Computed properties of Mo2AsB (P-6m2)

Mo2AsB was derived from Mo2AsP (P-6m2; itself made from TaP by substitution) by replacing P by B.

We optimised the atoms and lattice with plane-wave PBEsol, keeping the symmetry. For comparison we relaxed it with the machine-learned potential PET-OMAD-S and r2SCAN.

Computing times, on virtual CPUs of a shared Intel Xeon (Granite Rapids) server
Method | k-points | Work | Runs | Total CPU time
PBEsol | 13×13×6 | 5 cells of 4 atoms, relaxed, some with phonons, elastic constants, plasma energy and resistivity | 131 | 7 h
r2SCAN | 13×13×6 | 5 cells of 4 atoms, relaxed, some with phonons, elastic constants and resistivity | 78 | 21 h
PET-OMAD-S | n/a | 5 cells of 4 atoms, relaxed, some with phonons and elastic constants | 109 | 1.7 min
This crystal was computed as one of a series. A total includes any relaxation, mostly from another method's geometry, and further runs for band edges, spin states, other properties or references, whose cells and meshes can differ.

The plasma energy is the unscreened one, from the bands' slopes on the Fermi surface, which was sampled on a fine grid of its own, and not on the k-mesh. It is not the plasmon's energy, which is shifted by transitions between bands. Among metals that have been measured, Drude fits to optical data mostly come within 10% of such values for simple and noble metals. They are up to about 40% lower for transition metals and their compounds, and lower still for strongly correlated ones. The mean over directions is a root mean square. The resistivity is only the part that phonons cause in a perfect, ordered crystal, by the Boltzmann equation with harmonic phonons and no thermal expansion. In tests, half of 39 compounds measured 1.2 to 2 times PBEsol's, in part from their defects. A third measured more, carbides often several times as much, and a few somewhat less. The mean over directions is the inverse of the mean conductivity, and is near a polycrystal's value.

The crystal is hexagonal, P-6m2 (No. 187), with a = 3.082 Å, c = 6.441 Å. Its sites are B 1b (0, 0, 1/2); As 1a (0, 0, 0); Mo 2i (2/3, 1/3, 0.280).

At 0 K, PBEsol finds no imaginary vibration in a supercell of 72 atoms.

Method | Formation energy (eV/atom) | Volume per atom (Å³) | Resistivity from phonons at 300 K (mean over directions), in μΩ cm | Drude plasma energy (mean over directions), in eV
PBEsol | −0.210 | 13.25 | 21.1 | 4.15
PET-OMAD-S | −0.225 | 13.28 | n/a | n/a
r2SCAN | −0.169 | 13.52 | 26.3 | n/a

It has no band gap in PBEsol, and the states at the Fermi level are mainly Mo d.